Relaxed structures from a DFT study of interstitial H in BaTiO3 (R3m)

They can include metastable forms and reference structures, such as a clean host or a free molecule. Learned potentials proposed many of the starting structures, and made any amorphous part.

A periodic cell (Ba12HO36Ti12, charge +1), relaxed in r2SCAN:
61
Lattice="-5.6797 6.5584 -4.6628 2.8399 8.198 4.6628 5.6797 6.5584 -4.6628" pbc="T T T"
Ba 0.003 9.846 -6.974
O -2.827 9.816 -6.886
O 2.838 9.821 -6.898
O -1.384 12.335 -6.894
O 1.409 12.338 -6.923
O 1.459 17.225 -6.912
Ti -0.055 13.154 -5.875
Ba -0.005 6.576 -4.652
Ba -2.826 11.493 -4.661
O -2.826 6.526 -4.554
O 2.844 6.531 -4.578
O -4.247 9.005 -4.585
O -1.4 9.039 -4.561
O 1.39 9.042 -4.566
O 4.308 9.023 -4.59
O 0.001 11.468 -4.57
Ba 2.823 11.47 -4.632
O -1.428 13.948 -4.575
O 4.247 13.932 -4.566
O 1.451 13.951 -4.564
O 2.855 16.361 -4.558
O 1.404 18.868 -4.566
Ba 0.076 16.412 -4.538
Ti 5.742 9.811 -3.659
Ti -0.014 9.849 -3.574
Ti 2.851 14.739 -3.565
Ti -2.937 4.97 -3.496
Ba 2.737 8.13 -2.359
Ba -2.837 8.206 -2.304
O 4.281 10.64 -2.259
Ba -0.027 13.138 -2.316
Ba 5.679 13.109 -2.309
O -1.399 5.737 -2.233
O 1.394 5.746 -2.243
O -0.016 8.163 -2.228
O 5.617 8.249 -2.198
O -1.437 10.685 -2.235
O 1.435 10.671 -2.225
O -2.838 13.101 -2.235
O 2.862 13.058 -2.23
O -1.387 15.598 -2.234
O 1.41 15.585 -2.228
O 4.285 15.581 -2.238
H 4.454 9.763 -1.879
Ti -2.855 11.479 -1.255
Ti 5.677 16.389 -1.254
Ti -0.03 6.544 -1.242
Ti 0.007 16.387 -1.23
Ti 2.674 11.546 -1.117
Ba -0.03 9.832 0.019
Ba 8.498 14.747 0
O 0.018 4.883 0.087
O 1.455 7.397 0.093
O 2.875 9.816 0.057
O -1.381 12.325 0.111
O 1.428 12.288 0.068
O 4.288 12.303 0.1
Ti 2.829 8.206 1.073
Ti 5.659 13.101 1.077
Ba 2.835 11.475 2.326
O 1.399 9.041 2.401

A periodic cell (Ba12HO36Ti12, charge -1), relaxed in r2SCAN:
61
Lattice="-5.6797 6.5584 -4.6628 2.8399 8.198 4.6628 5.6797 6.5584 -4.6628" pbc="T T T"
O -2.866 9.797 -6.895
Ba -0.013 9.828 -6.929
O 2.814 9.827 -6.932
O 1.386 12.292 -6.935
O -0.035 14.706 -6.926
Ti -0.028 13.131 -5.873
Ti 2.863 8.231 -5.832
Ba -0.019 6.568 -4.66
O -2.845 6.509 -4.586
O 2.792 6.561 -4.578
Ba 5.651 6.58 -4.645
O -1.426 9.01 -4.59
O 1.373 9.033 -4.582
O 4.193 8.987 -4.647
O -0.011 11.451 -4.575
Ba 2.811 11.485 -4.642
O 1.418 13.94 -4.589
O 4.223 13.947 -4.601
O 2.787 16.399 -4.616
O 1.485 19.056 -4.293
Ti 2.823 4.959 -3.511
Ti -0.077 9.843 -3.542
Ti 5.69 9.889 -3.504
Ti 2.797 14.807 -3.507
O -4.199 10.433 -2.584
Ba -0.028 3.289 -2.326
O -1.423 5.746 -2.262
Ba -2.856 8.174 -2.311
Ba 2.81 8.22 -2.322
O -1.403 10.632 -2.295
O 4.283 10.657 -2.267
Ba -0.014 13.11 -2.317
Ba 5.639 13.171 -2.34
O -1.416 15.542 -2.282
O 1.412 15.551 -2.296
O 4.227 15.58 -2.291
O 1.363 5.759 -2.231
O 4.224 5.807 -2.155
O -0.015 8.17 -2.25
O 1.465 10.671 -2.232
O -2.892 13.07 -2.237
O 2.838 13.079 -2.248
Ti -0.046 6.566 -1.216
Ti -2.825 11.505 -1.16
Ti 2.812 11.5 -1.208
Ti -0.099 16.424 -1.188
H 6.9 11.497 -1.13
O 1.373 2.366 -0.056
O -0.045 4.881 0.042
Ba 2.816 4.93 0.016
Ba -0.019 9.835 0.017
Ba 5.654 9.819 0.04
O 1.423 7.389 0.083
O 4.226 7.393 0.103
O 2.836 9.807 0.087
O -1.398 12.303 0.078
O 1.421 12.297 0.071
O 4.307 12.296 0.071
Ti 2.823 8.203 1.104
Ti -0.035 13.12 1.128
O 1.371 9.027 2.399

A periodic cell (Ba12HO36Ti12, charge +1), relaxed in r2SCAN:
61
Lattice="-5.6797 6.5584 -4.6628 2.8399 8.198 4.6628 5.6797 6.5584 -4.6628" pbc="T T T"
Ba 0 13.103 -9.314
Ba -0.02 9.822 -6.979
O -2.867 9.81 -6.882
O 2.826 9.805 -6.879
O -1.444 12.296 -6.92
O 1.36 12.291 -6.91
O 1.399 17.201 -6.904
O 0.008 14.725 -6.84
Ti -0.073 13.046 -5.939
Ti 2.936 8.251 -5.808
H 1.465 14.717 -5.059
O -2.864 6.517 -4.557
O 2.808 6.537 -4.563
Ba -0.009 6.564 -4.614
O -1.409 9.033 -4.558
O 1.375 9.042 -4.563
O 4.237 8.996 -4.573
O -0.021 11.471 -4.574
Ba 2.85 11.486 -4.645
O 1.392 13.891 -4.566
O 2.752 16.296 -4.58
O 4.236 13.945 -4.54
Ti 0.004 9.839 -3.571
Ti 5.734 9.851 -3.512
Ti 3.006 14.796 -3.399
Ba -2.776 8.18 -2.382
Ba -0.007 3.296 -2.309
Ba 2.826 8.21 -2.301
Ba -0.039 13.13 -2.308
Ba 5.698 13.11 -2.294
O 4.234 15.575 -2.256
O -1.408 5.758 -2.217
O 1.383 5.757 -2.221
O -0.004 8.179 -2.221
O -1.476 10.662 -2.224
O 1.41 10.689 -2.24
O 4.197 10.68 -2.223
O -2.867 13.067 -2.211
O 2.807 13.115 -2.238
O -1.425 15.586 -2.229
O 1.376 15.584 -2.219
Ti 0 6.561 -1.223
Ti -2.84 11.458 -1.218
Ti 2.808 11.478 -1.234
Ti -0.005 16.382 -1.248
Ba 2.829 4.916 0.019
Ba 0.008 9.841 0.021
O 1.369 2.464 0.118
O -0.013 4.868 0.12
O 1.42 7.381 0.115
O 4.201 7.389 0.099
O 2.802 9.816 0.107
Ba 5.572 9.922 0.059
O -1.426 12.274 0.107
O 1.373 12.315 0.096
O 4.245 12.319 0.102
O 7.04 12.304 0.105
Ti 2.826 8.187 1.093
Ti -0.022 13.102 1.101
Ti 5.65 13.126 1.094
O 1.369 9.032 2.447

A periodic cell (Ba26HO78Ti26, charge +1), relaxed in r2SCAN:
131
Lattice="-2.8399 11.4772 -4.6628 -8.5196 -1.6396 -9.3255 -5.6797 6.5584 9.3255" pbc="T T T"
O -9.999 9.083 -11.553
O -9.932 4.118 -11.55
Ti -11.4 9.869 -10.558
Ba -8.545 8.203 -9.313
O -14.179 13.098 -9.254
O -8.522 3.247 -9.231
O -9.98 5.749 -9.213
O -11.377 8.179 -9.225
O -12.809 10.673 -9.214
O -9.925 10.685 -9.212
O -7.13 10.671 -9.218
Ti -8.462 1.621 -8.317
Ti -11.375 6.572 -8.243
Ti -8.517 11.47 -8.225
Ba -8.538 4.913 -6.974
Ba -11.368 9.841 -6.977
Ba -5.698 9.825 -6.98
O -8.604 0.06 -6.853
O -9.95 2.453 -6.898
O -7.084 2.467 -6.902
O -11.362 4.85 -6.875
O -5.699 4.894 -6.891
O -12.816 7.387 -6.887
O -9.935 7.388 -6.89
O -7.142 7.383 -6.891
O -8.529 9.81 -6.891
O -12.762 12.319 -6.884
O -9.969 12.32 -6.87
H -9.768 1.578 -6.526
Ti -5.694 3.278 -5.913
Ti -8.538 8.189 -5.905
Ti -11.37 13.12 -5.875
Ti -11.529 3.351 -5.775
Ba -5.692 6.55 -4.655
Ba -11.377 6.577 -4.651
Ba -14.211 11.486 -4.654
Ba -8.534 11.471 -4.654
O -7.136 4.112 -4.557
O -4.244 4.121 -4.558
O -8.534 6.532 -4.563
O -12.771 9.038 -4.564
O -9.978 9.034 -4.559
O -7.089 9.023 -4.563
O -4.296 9.03 -4.557
O -5.692 11.442 -4.567
O -11.37 11.46 -4.552
Ba -2.855 11.463 -4.65
O -15.61 13.957 -4.552
O -5.68 1.616 -4.549
Ba -8.449 1.655 -4.518
O -9.93 4.109 -4.548
O -12.816 13.956 -4.546
O -9.931 13.955 -4.548
Ti -8.535 4.923 -3.571
Ti -2.85 4.929 -3.575
Ti -11.374 9.838 -3.575
Ti -5.698 9.819 -3.578
Ti -14.213 14.765 -3.573
Ba -14.213 8.214 -2.351
Ba -5.791 13.031 -2.35
Ba -11.368 3.279 -2.299
Ba -5.683 3.288 -2.315
Ba -8.529 8.199 -2.325
Ba -2.853 8.205 -2.319
Ba -11.377 13.123 -2.313
O -4.236 0.833 -2.225
O -2.847 3.245 -2.224
O -8.524 3.257 -2.208
O -12.764 5.749 -2.235
O -9.965 5.753 -2.233
O -7.083 5.759 -2.227
O -4.291 5.754 -2.221
O -11.375 8.171 -2.234
O -5.687 8.178 -2.23
O -12.821 10.681 -2.23
O -9.942 10.668 -2.228
O -7.152 10.666 -2.227
O -4.254 10.689 -2.224
O -14.223 13.107 -2.221
O -8.547 13.086 -2.222
O -12.779 15.596 -2.222
Ti -11.357 6.548 -1.259
Ti -2.859 1.647 -1.231
Ti -5.687 6.561 -1.242
Ti -14.216 11.489 -1.248
Ti -8.558 11.464 -1.236
Ba -8.531 4.928 0.011
Ba -2.855 4.916 0.021
Ba -11.361 9.85 0.002
Ba -5.7 9.837 0.007
Ba -8.563 14.741 0.021
O -4.295 2.477 0.109
O -1.388 2.465 0.088
O -11.368 4.898 0.104
O -5.691 4.894 0.111
O -12.787 7.372 0.078
O -9.93 7.4 0.1
O -7.139 7.4 0.103
O -4.249 7.393 0.111
O -8.539 9.82 0.101
O -12.777 12.311 0.107
O -9.984 12.305 0.105
O -7.082 12.32 0.102
O -11.381 14.731 0.106
Ti -5.706 3.286 1.098
Ti -8.538 8.2 1.087
Ti -11.389 13.113 1.092
Ti -5.689 13.124 1.079
Ba -5.722 6.578 2.333
Ba -8.536 11.481 2.339
O -7.14 4.118 2.44
O -8.54 6.536 2.439
Ba -11.369 6.564 2.352
O -9.975 9.037 2.431
O -7.09 9.041 2.435
O -5.691 11.458 2.429
O -9.927 13.953 2.438
O -7.13 13.96 2.425
O -8.533 16.374 2.437
O -4.255 4.111 2.459
Ti -8.544 4.916 3.42
Ti -5.696 9.853 3.411
Ti -8.53 14.753 3.419
Ba -8.543 8.213 4.662
O -4.284 5.734 4.76
O -7.082 5.757 4.775
O -5.693 8.158 4.772
O -7.133 10.675 4.765
O -8.528 13.097 4.764
Ti -5.757 6.59 5.802
O -7.123 7.384 7.084

A periodic cell (Ba26HO78Ti26, charge +1), relaxed in r2SCAN:
131
Lattice="-2.8399 11.4772 -4.6628 -8.5196 -1.6396 -9.3255 -5.6797 6.5584 9.3255" pbc="T T T"
Ba -11.359 9.835 -13.977
O -9.904 4.127 -11.559
O -9.951 9.044 -11.56
Ti -11.341 9.846 -10.571
Ba -8.505 8.211 -9.324
O -8.519 3.261 -9.22
O -9.945 5.763 -9.23
O -11.343 8.18 -9.223
O -12.793 10.672 -9.219
O -9.902 10.682 -9.227
O -7.109 10.685 -9.226
O -14.195 13.08 -9.225
Ti -8.514 1.633 -8.236
Ti -11.329 6.565 -8.247
Ti -8.502 11.487 -8.236
Ba -8.507 4.926 -6.981
Ba -5.665 9.849 -6.986
Ba -11.325 9.858 -6.986
O -8.511 -0.019 -6.891
O -9.952 2.472 -6.888
O -7.059 2.481 -6.891
O -11.339 4.895 -6.893
O -5.668 4.904 -6.888
O -12.793 7.403 -6.88
O -9.902 7.401 -6.893
O -7.103 7.405 -6.898
O -8.504 9.819 -6.892
O -12.744 12.312 -6.886
O -9.951 12.318 -6.884
Ti -11.336 3.277 -5.909
Ti -5.661 3.282 -5.9
Ti -8.496 8.206 -5.92
Ti -11.342 13.127 -5.908
Ba -8.506 1.643 -4.653
Ba -11.325 6.555 -4.658
Ba -5.656 6.557 -4.66
Ba -14.179 11.493 -4.65
Ba -8.497 11.491 -4.656
O -5.668 1.622 -4.554
O -9.902 4.108 -4.563
O -7.109 4.116 -4.554
O -4.219 4.123 -4.554
O -8.502 6.532 -4.567
O -12.754 9.012 -4.558
O -7.058 9.036 -4.564
O -4.268 9.038 -4.563
O -5.669 11.456 -4.557
O -15.579 13.966 -4.567
O -12.792 13.966 -4.559
O -9.908 13.958 -4.558
O -9.954 9.034 -4.55
O -11.346 11.442 -4.545
Ti -8.504 4.912 -3.578
Ti -2.821 4.929 -3.576
Ti -5.65 9.846 -3.579
Ti -14.187 14.763 -3.58
Ti -11.307 9.857 -3.54
Ba -8.43 8.195 -2.395
Ba -11.345 3.262 -2.334
Ba -5.665 3.287 -2.324
O -12.772 5.747 -2.257
Ba -14.191 8.212 -2.31
Ba -2.825 8.207 -2.33
Ba -11.346 13.133 -2.323
Ba -5.673 13.119 -2.325
O -4.224 0.842 -2.227
O -8.507 3.26 -2.226
O -2.824 3.262 -2.225
O -9.966 5.747 -2.24
O -7.061 5.766 -2.222
O -4.265 5.76 -2.225
O -11.32 8.174 -2.18
O -5.658 8.179 -2.227
O -12.798 10.68 -2.225
O -9.924 10.658 -2.228
O -7.122 10.665 -2.218
O -4.224 10.678 -2.233
O -14.188 13.11 -2.237
O -8.516 13.075 -2.219
O -12.741 15.614 -2.236
Ti -11.405 6.501 -1.28
Ti -2.825 1.649 -1.24
Ti -5.648 6.559 -1.245
Ti -14.2 11.496 -1.25
Ti -8.513 11.471 -1.238
H -9.853 8.165 -0.409
Ba -8.497 4.93 0.005
Ba -2.818 4.921 0.006
Ba -5.634 9.854 0
Ba -8.507 14.756 -0.001
O -4.275 2.478 0.105
O -1.392 2.474 0.105
O -11.35 4.919 0.086
O -5.662 4.897 0.104
O -12.807 7.39 0.098
O -9.93 7.358 0.11
O -7.09 7.404 0.134
O -4.215 7.399 0.107
O -8.564 9.746 0.103
Ba -11.432 9.932 0.052
O -12.745 12.333 0.105
O -9.958 12.314 0.109
O -7.072 12.287 0.111
O -11.345 14.753 0.091
Ti -5.664 3.288 1.083
Ti -11.344 13.146 1.094
Ti -5.665 13.118 1.087
Ti -8.314 8.258 1.267
Ba -11.352 6.574 2.349
O -7.112 4.13 2.43
O -4.224 4.113 2.433
Ba -5.62 6.543 2.352
O -8.504 6.566 2.422
O -7.071 9.033 2.421
Ba -8.509 11.5 2.351
O -9.906 13.962 2.426
O -7.113 13.952 2.431
O -8.509 16.373 2.427
O -9.939 9.037 2.456
O -5.66 11.444 2.45
Ti -8.505 4.919 3.419
Ti -8.505 14.763 3.413
Ti -5.571 9.889 3.494
Ba -8.507 8.209 4.71
O -7.071 5.762 4.752
O -4.274 5.756 4.762
O -5.674 8.177 4.755
O -7.106 10.675 4.765
O -8.503 13.1 4.762
Ti -5.676 6.553 5.736
O -7.114 7.397 7.098

A periodic cell (Ba12HO36Ti12, charge +1), relaxed in HSE06:
61
Lattice="-5.6797 6.5584 -4.6628 2.8399 8.198 4.6628 5.6797 6.5584 -4.6628" pbc="T T T"
Ba 0.001 9.844 -6.988
O -2.826 9.803 -6.877
O 2.834 9.805 -6.881
O -1.367 12.348 -6.876
O 1.405 12.344 -6.911
O 1.467 17.232 -6.891
Ti -0.044 13.16 -5.925
Ba -0.008 6.578 -4.669
O 2.84 6.513 -4.56
O -4.257 9.011 -4.57
O 4.322 9.028 -4.569
O 0 11.453 -4.557
Ba 2.817 11.466 -4.649
O -1.43 13.953 -4.564
O 1.391 18.872 -4.55
O -2.828 6.51 -4.538
O -1.39 9.045 -4.541
O 1.376 9.048 -4.541
O 4.236 13.936 -4.543
O 1.469 13.961 -4.536
O 2.856 16.347 -4.536
Ba 0.097 16.408 -4.542
Ti 5.738 9.815 -3.684
Ti -0.021 9.854 -3.613
Ti 2.857 14.745 -3.6
Ba 2.721 8.116 -2.386
Ba -2.837 8.21 -2.322
Ba -0.036 13.131 -2.339
Ba 5.685 13.113 -2.339
O -1.391 5.742 -2.215
O 1.381 5.755 -2.224
O -0.019 8.146 -2.212
O 5.627 8.231 -2.185
O 4.27 10.644 -2.235
O -1.449 10.687 -2.216
O 1.443 10.68 -2.198
O 2.86 13.039 -2.205
O -2.838 13.084 -2.221
O -1.367 15.603 -2.217
O 1.395 15.591 -2.204
O 4.3 15.588 -2.214
H 4.418 9.776 -1.855
Ti -0.031 6.54 -1.279
Ti -2.85 11.479 -1.296
Ti 0.006 16.4 -1.265
Ti 5.686 16.395 -1.294
Ti 2.65 11.556 -1.137
Ba 2.851 4.931 -0.021
Ba -0.032 9.826 -0.003
Ba 8.491 14.749 -0.028
O 0.017 4.873 0.1
O 1.477 7.406 0.106
O 2.876 9.801 0.076
O -1.372 12.334 0.131
O 1.425 12.29 0.083
O 4.305 12.309 0.117
Ti 2.838 8.206 1.031
Ti 5.661 13.104 1.043
Ti -0.093 13.171 1.119
Ba 2.835 11.474 2.31
O 1.39 9.047 2.417

A periodic cell (Ba12HO36Ti12, charge -1), relaxed in HSE06:
61
Lattice="-5.6797 6.5584 -4.6628 2.8399 8.198 4.6628 5.6797 6.5584 -4.6628" pbc="T T T"
O -2.873 9.779 -6.876
Ba -0.013 9.822 -6.938
O 2.812 9.814 -6.906
O 1.358 12.296 -6.907
O -0.038 14.691 -6.9
O -1.457 12.377 -6.783
Ti -0.028 13.125 -5.923
Ba 5.643 6.588 -4.663
Ba 2.81 11.479 -4.666
O -2.852 6.486 -4.559
O 2.793 6.548 -4.555
O -1.417 9.018 -4.568
O 4.193 8.99 -4.632
O 1.436 13.953 -4.556
O 4.205 13.963 -4.57
O 2.778 16.389 -4.596
O 1.351 9.046 -4.547
O -0.017 11.441 -4.544
O 1.492 19.077 -4.251
Ti -0.093 9.85 -3.576
Ti 5.72 9.893 -3.555
Ti 2.795 14.812 -3.565
O -4.196 10.408 -2.607
Ba 2.818 8.225 -2.358
Ba 5.634 13.179 -2.356
Ba -2.859 8.17 -2.337
O -1.409 10.629 -2.269
Ba -0.008 13.117 -2.341
O -1.401 15.543 -2.27
O 1.397 15.56 -2.27
O 4.243 15.595 -2.259
O -1.413 5.755 -2.236
O 1.354 5.76 -2.212
O -0.017 8.154 -2.222
O 1.485 10.684 -2.198
O 4.271 10.668 -2.249
O -2.897 13.046 -2.21
O 2.838 13.063 -2.217
Ti -0.044 6.564 -1.271
Ti 2.839 11.49 -1.261
Ti -2.828 11.513 -1.184
Ti -0.107 16.424 -1.246
Ti 5.709 16.442 -1.218
H 6.913 11.5 -1.131
O 1.353 2.355 -0.063
Ba 2.818 4.931 0.009
Ba -0.017 9.826 0.002
Ba 5.653 9.822 0.016
Ba 2.826 14.777 -0.029
O -0.043 4.866 0.056
O 1.437 7.397 0.107
O 4.214 7.4 0.131
O 2.838 9.796 0.11
O -1.389 12.292 0.085
O 1.398 12.308 0.105
O 4.332 12.304 0.094
Ti 2.825 8.203 1.057
Ti -0.026 13.109 1.06
Ti 5.662 13.168 1.111
Ba 2.811 11.488 2.322
O 1.358 9.037 2.42

A periodic cell (Ba12HO36Ti12, net moment 1 μB), relaxed in HSE06:
61
Lattice="-5.6797 6.5584 -4.6628 2.8399 8.198 4.6628 5.6797 6.5584 -4.6628" pbc="T T T"
Ba -0.011 9.845 -6.989
O 2.837 9.768 -6.864
O -2.82 9.854 -6.906
O -1.386 12.36 -6.872
O 1.35 12.4 -6.877
O 1.472 17.234 -6.891
Ti -0.04 13.164 -5.92
Ba -0.009 6.571 -4.671
O -2.825 6.661 -4.647
O -4.269 9.049 -4.586
O 4.319 9.028 -4.571
O 0.001 11.461 -4.55
Ba 2.811 11.469 -4.643
O 4.241 13.934 -4.557
O 1.397 18.868 -4.555
O 2.843 6.51 -4.544
O 1.383 9.04 -4.545
O -1.377 9.071 -4.55
O -1.441 13.952 -4.539
O 1.463 13.972 -4.531
O 2.866 16.341 -4.541
Ba 0.098 16.409 -4.517
Ti 5.729 9.82 -3.672
Ti -0.016 9.864 -3.606
Ti 2.847 14.743 -3.587
Ti -2.915 4.922 -3.495
Ba 2.721 8.108 -2.379
Ba -2.85 8.217 -2.33
Ba -0.032 13.129 -2.321
Ba 5.689 13.11 -2.318
O -1.41 5.753 -2.228
O 1.356 5.762 -2.227
O -0.027 8.15 -2.214
O 5.607 8.268 -2.183
O 4.276 10.638 -2.239
O -1.439 10.682 -2.226
O 1.445 10.668 -2.216
O 2.872 13.044 -2.233
O -2.833 13.081 -2.222
O -1.37 15.616 -2.238
O 1.426 15.603 -2.244
O 4.307 15.577 -2.214
H 4.436 9.768 -1.86
Ti -0.043 6.552 -1.265
Ti -2.831 11.49 -1.278
Ti 5.683 16.375 -1.27
Ti 0.003 16.31 -1.208
Ti 2.657 11.554 -1.14
Ba 2.844 4.927 -0.031
Ba -0.033 9.829 0.003
O 1.472 12.275 0.027
Ba 8.504 14.736 -0.01
O -0.003 4.886 0.1
O 1.467 7.403 0.109
O 2.874 9.797 0.069
O -1.406 12.314 0.09
O 4.303 12.299 0.104
Ti 2.831 8.213 1.039
Ti 5.665 13.057 1.076
Ba 2.85 11.467 2.312
O 1.408 9.025 2.418

A periodic cell (Ba12HO36Ti12, charge +1), relaxed in DD-RSH-CAM:
61
Lattice="-5.6797 6.5584 -4.6628 2.8399 8.198 4.6628 5.6797 6.5584 -4.6628" pbc="T T T"
Ba 0.002 9.847 -6.991
O -2.826 9.799 -6.878
O 2.836 9.798 -6.879
O 1.406 12.342 -6.91
O -1.36 12.353 -6.873
O 1.472 17.235 -6.89
Ti -0.037 13.161 -5.933
Ba -0.009 6.581 -4.672
Ba 2.815 11.465 -4.65
O 2.838 6.507 -4.558
O -4.26 9.015 -4.574
O 4.33 9.03 -4.567
O -0.001 11.449 -4.553
O -1.431 13.959 -4.568
O -2.829 6.505 -4.535
O -1.386 9.049 -4.54
O 1.37 9.051 -4.535
O 4.23 13.936 -4.539
O 1.474 13.965 -4.532
O 2.854 16.339 -4.534
Ba 0.098 16.407 -4.544
Ti 5.74 9.813 -3.685
Ti -0.023 9.858 -3.616
Ti 2.858 14.747 -3.601
Ba 2.719 8.113 -2.389
Ba -2.835 8.208 -2.326
Ba -0.038 13.132 -2.342
Ba 5.684 13.114 -2.343
O -1.388 5.743 -2.212
O 1.376 5.758 -2.222
O -0.021 8.137 -2.208
O 5.637 8.223 -2.19
O 4.266 10.644 -2.234
O -1.455 10.687 -2.216
O 1.444 10.684 -2.191
O 2.855 13.033 -2.198
O -2.837 13.076 -2.22
O -1.362 15.607 -2.216
O 1.389 15.596 -2.203
O 4.305 15.591 -2.212
H 4.4 9.788 -1.847
Ti -0.031 6.538 -1.28
Ti -2.849 11.479 -1.301
Ti 0.004 16.405 -1.266
Ti 5.689 16.394 -1.299
Ti 2.646 11.556 -1.133
Ba 2.852 4.933 -0.026
Ba -0.034 9.825 -0.006
O 0.016 4.866 0.102
O 1.485 7.41 0.109
O 2.871 9.798 0.081
O -1.366 12.337 0.135
O 1.425 12.291 0.082
O 4.308 12.313 0.12
O 7.063 12.314 0.111
Ti 2.842 8.207 1.026
Ti 5.66 13.103 1.04
Ti -0.087 13.17 1.114
Ba 2.835 11.474 2.309
O 1.387 9.046 2.42
Ba 2.813 8.187 4.632

A periodic cell (Ba12HO36Ti12, charge -1), relaxed in DD-RSH-CAM:
61
Lattice="-5.6797 6.5584 -4.6628 2.8399 8.198 4.6628 5.6797 6.5584 -4.6628" pbc="T T T"
O -2.89 9.774 -6.866
Ba -0.024 9.826 -6.941
O 2.801 9.813 -6.905
O 1.326 12.306 -6.885
O -0.054 14.689 -6.906
Ti -0.043 13.127 -5.932
Ba 5.638 6.583 -4.668
Ba 2.801 11.479 -4.671
Ba 0.005 16.391 -4.66
O -1.421 9.028 -4.559
O 4.168 8.979 -4.648
O 4.206 13.963 -4.555
O 2.806 16.385 -4.59
O -2.866 6.479 -4.547
O 2.775 6.544 -4.548
O 1.33 9.052 -4.543
O -0.028 11.44 -4.533
O 1.449 13.969 -4.545
O 1.459 19.093 -4.225
Ti -0.096 9.853 -3.583
Ti 5.726 9.875 -3.585
Ti 2.816 14.807 -3.579
O -4.228 10.387 -2.636
Ba 2.808 8.225 -2.364
Ba 5.666 13.166 -2.352
Ba -2.87 8.171 -2.346
O -1.403 10.626 -2.261
O 4.25 10.672 -2.25
Ba 0.022 13.131 -2.347
O -1.4 15.548 -2.276
O 1.386 15.575 -2.258
O 4.249 15.593 -2.251
O -1.424 5.758 -2.231
O 1.342 5.758 -2.214
O -0.026 8.14 -2.214
O 1.491 10.691 -2.189
O -2.866 13.039 -2.205
O 2.845 13.06 -2.208
O 4.208 5.831 -2.108
Ti -0.046 6.554 -1.28
Ti 2.872 11.476 -1.284
Ti -0.108 16.424 -1.264
Ti -2.742 11.524 -1.167
Ti 5.708 16.444 -1.228
H 7.007 11.486 -1.123
O 1.329 2.35 -0.074
O -0.058 4.857 0.043
Ba 2.813 4.938 0.011
Ba 0.007 9.815 0.002
Ba 2.82 14.785 -0.044
O 1.448 7.397 0.114
O 4.221 7.412 0.138
O 2.843 9.794 0.108
O -1.402 12.288 0.089
O 1.365 12.324 0.13
O 4.32 12.303 0.096
Ti 2.843 8.207 1.052
Ti -0.005 13.106 1.055
Ti 5.642 13.179 1.111
Ba 2.81 11.481 2.313
O 1.354 9.037 2.417

A periodic cell (Ba12HO36Ti12, net moment 1 μB), relaxed in DD-RSH-CAM:
61
Lattice="-5.6797 6.5584 -4.6628 2.8399 8.198 4.6628 5.6797 6.5584 -4.6628" pbc="T T T"
Ba -0.009 9.844 -6.988
O 2.835 9.754 -6.852
O -2.823 9.854 -6.911
O -1.386 12.364 -6.867
O 1.335 12.406 -6.863
O 1.485 17.24 -6.887
Ti -0.05 13.168 -5.921
Ba -0.007 6.574 -4.674
O -2.829 6.673 -4.651
O 4.329 9.029 -4.565
Ba 2.81 11.465 -4.648
O 4.236 13.934 -4.553
O 1.39 18.874 -4.554
O 2.841 6.504 -4.545
O 1.374 9.043 -4.537
O -1.373 9.073 -4.548
O 0.002 11.456 -4.543
O -1.448 13.962 -4.543
O 1.467 13.974 -4.529
O 2.87 16.334 -4.539
Ba 0.103 16.414 -4.53
Ti 5.735 9.819 -3.672
Ti -0.02 9.866 -3.607
Ti 2.848 14.746 -3.593
Ti -2.914 4.922 -3.489
Ba 2.719 8.103 -2.391
Ba -2.846 8.222 -2.335
Ba -0.031 13.135 -2.325
Ba 5.695 13.105 -2.324
O -1.412 5.752 -2.228
O 1.346 5.763 -2.218
O -0.029 8.139 -2.204
O 5.614 8.257 -2.184
O 4.278 10.636 -2.24
O -1.44 10.684 -2.224
O 1.45 10.67 -2.216
O 2.873 13.038 -2.233
O -2.831 13.081 -2.224
O -1.369 15.622 -2.247
O 1.418 15.611 -2.243
O 4.312 15.57 -2.21
H 4.425 9.777 -1.855
Ti -0.051 6.546 -1.268
Ti -2.817 11.501 -1.278
Ti 5.685 16.368 -1.27
Ti 0.003 16.311 -1.215
Ti 2.663 11.554 -1.147
Ba 2.847 4.925 -0.031
Ba -0.03 9.83 0.003
O 1.479 12.269 0.025
Ba 8.506 14.736 -0.015
O 1.408 2.493 0.078
O -0.004 4.879 0.104
O 1.469 7.406 0.105
O 2.87 9.792 0.068
O -1.415 12.311 0.085
O 4.308 12.304 0.108
Ti 2.829 8.213 1.033
Ti 5.665 13.056 1.074
Ba 2.851 11.462 2.313
O 1.4 9.024 2.426
